Relaxed structures: Sc4C2SbP

In Sc4C2SbP, one Sb atom in 4 was replaced by As, Sn or Bi. All runs used one cell of 32 atoms, in which the atoms and the lattice relaxed.

Sc4C2SbP (P-6m2), relaxed in r2SCAN:
{"group": "P-6m2", "cell": {"a": 3.42, "c": 13.408}, "sites": [["C", "2i", "2/3", "1/3", 0.2662], ["P", "1d", "1/3", "2/3", 0.5], ["Sb", "1a", 0, 0, 0], ["Sc", "2g", 0, 0, 0.3653], ["Sc", "2h", "1/3", "2/3", 0.1833]]}

Sc4C2SbP (P-6m2), relaxed in PBEsol:
{"group": "P-6m2", "cell": {"a": 3.369, "c": 13.351}, "sites": [["C", "2i", "2/3", "1/3", 0.2656], ["P", "1d", "1/3", "2/3", 0.5], ["Sb", "1a", 0, 0, 0], ["Sc", "2g", 0, 0, 0.3629], ["Sc", "2h", "1/3", "2/3", 0.1811]]}

As substituting for Sb in Sc4C2SbP (P-6m2), 1 in 4, relaxed in r2SCAN:
{"group": "P-6m2", "cell": {"a": 6.814, "c": 13.314}, "sites": [["As", "1a", 0, 0, 0], ["C", "2h", "1/3", "2/3", 0.2633], ["C", "6n", 0.3324, 0.1662, 0.2642], ["P", "1f", "2/3", "1/3", 0.5], ["P", "3k", 0.1669, 0.3339, 0.5], ["Sb", "3j", 0.5011, 0.0023, 0], ["Sc", "2g", 0, 0, 0.3634], ["Sc", "2i", "2/3", "1/3", 0.1807], ["Sc", "6n", 0.001, 0.5005, 0.3627], ["Sc", "6n", 0.1652, 0.3303, 0.1785]]}

As substituting for Sb in Sc4C2SbP (P-6m2), 1 in 4, relaxed in PBEsol:
{"group": "P-6m2", "cell": {"a": 6.711, "c": 13.265}, "sites": [["As", "1a", 0, 0, 0], ["C", "2h", "1/3", "2/3", 0.2626], ["C", "6n", 0.3325, 0.1662, 0.2639], ["P", "1f", "2/3", "1/3", 0.5], ["P", "3k", 0.1671, 0.3341, 0.5], ["Sb", "3j", 0.5012, 0.0024, 0], ["Sc", "2g", 0, 0, 0.3614], ["Sc", "2i", "2/3", "1/3", 0.179], ["Sc", "6n", 0.0009, 0.5004, 0.3607], ["Sc", "6n", 0.1651, 0.3303, 0.1767]]}

Sn substituting for Sb in Sc4C2SbP (P-6m2), 1 in 4, relaxed in r2SCAN:
{"group": "P-6m2", "cell": {"a": 6.823, "c": 13.499}, "sites": [["C", "2h", "1/3", "2/3", 0.2672], ["C", "6n", 0.334, 0.167, 0.2677], ["P", "1f", "2/3", "1/3", 0.5], ["P", "3k", 0.1668, 0.3336, 0.5], ["Sb", "3j", 0.001, 0.5005, 0], ["Sc", "2g", 0, 0, 0.3662], ["Sc", "2i", "2/3", "1/3", 0.1844], ["Sc", "6n", 0.1663, 0.3326, 0.1851], ["Sc", "6n", 0.5002, 0.0003, 0.3658], ["Sn", "1a", 0, 0, 0]]}

Sn substituting for Sb in Sc4C2SbP (P-6m2), 1 in 4, relaxed in PBEsol:
{"group": "P-6m2", "cell": {"a": 6.723, "c": 13.443}, "sites": [["C", "2h", "1/3", "2/3", 0.2668], ["C", "6n", 0.3339, 0.167, 0.2672], ["P", "1f", "2/3", "1/3", 0.5], ["P", "3k", 0.1668, 0.3336, 0.5], ["Sb", "3j", 0.001, 0.5005, 0], ["Sc", "2g", 0, 0, 0.3643], ["Sc", "2i", "2/3", "1/3", 0.1827], ["Sc", "6n", 0.1663, 0.3327, 0.1834], ["Sc", "6n", 0.5001, 0.0003, 0.364], ["Sn", "1a", 0, 0, 0]]}

Bi substituting for Sb in Sc4C2SbP (P-6m2), 1 in 4, relaxed in r2SCAN:
{"group": "P-6m2", "cell": {"a": 6.855, "c": 13.445}, "sites": [["Bi", "1a", 0, 0, 0], ["C", "2h", "1/3", "2/3", 0.2677], ["C", "6n", 0.3336, 0.1668, 0.2672], ["P", "1f", "2/3", "1/3", 0.5], ["P", "3k", 0.1666, 0.3332, 0.5], ["Sb", "3j", 0.0012, 0.5006, 0], ["Sc", "2g", 0, 0, 0.3665], ["Sc", "2i", "2/3", "1/3", 0.1845], ["Sc", "6n", 0.1674, 0.3348, 0.1857], ["Sc", "6n", 0.5002, 0.0005, 0.3667]]}

Bi substituting for Sb in Sc4C2SbP (P-6m2), 1 in 4, relaxed in PBEsol:
{"group": "P-6m2", "cell": {"a": 6.754, "c": 13.383}, "sites": [["Bi", "1a", 0, 0, 0], ["C", "2h", "1/3", "2/3", 0.2672], ["C", "6n", 0.3336, 0.1668, 0.2667], ["P", "1f", "2/3", "1/3", 0.5], ["P", "3k", 0.1666, 0.3331, 0.5], ["Sb", "3j", 0.0012, 0.5006, 0], ["Sc", "2g", 0, 0, 0.3642], ["Sc", "2i", "2/3", "1/3", 0.1823], ["Sc", "6n", 0.1674, 0.3349, 0.1836], ["Sc", "6n", 0.5002, 0.0004, 0.3645]]}
